Relaxed structures: Hf2ZrC3

In Hf2ZrC3, every Hf atom was replaced by Ti, Nb, Ta or W. Each began in the structure of Hf2ZrC3, and the atoms and the lattice relaxed within its symmetry.

Nb2ZrC3 (P-3m1), relaxed in PBE (GPAW):
{"group": "P-3m1", "cell": {"a": 3.217, "c": 7.869}, "sites": [["C", "1a", 0, 0, 0], ["C", "2d", "1/3", "2/3", 0.6761], ["Nb", "2d", "1/3", "2/3", 0.1602], ["Zr", "1b", 0, 0, 0.5]]}

Ta2ZrC3 (P-3m1), relaxed in PBE (GPAW):
{"group": "P-3m1", "cell": {"a": 3.213, "c": 7.881}, "sites": [["C", "1a", 0, 0, 0], ["C", "2d", "1/3", "2/3", 0.6779], ["Ta", "2d", "1/3", "2/3", 0.1624], ["Zr", "1b", 0, 0, 0.5]]}

W2ZrC3 (P-3m1), held on the lattice of Hf2ZrC3, relaxed in PBE (GPAW):
{"group": "P-3m1", "cell": {"a": 3.304, "c": 8.092}, "sites": [["C", "1a", 0, 0, 0], ["C", "2d", "1/3", "2/3", 0.6859], ["W", "2d", "1/3", "2/3", 0.1616], ["Zr", "1b", 0, 0, 0.5]]}
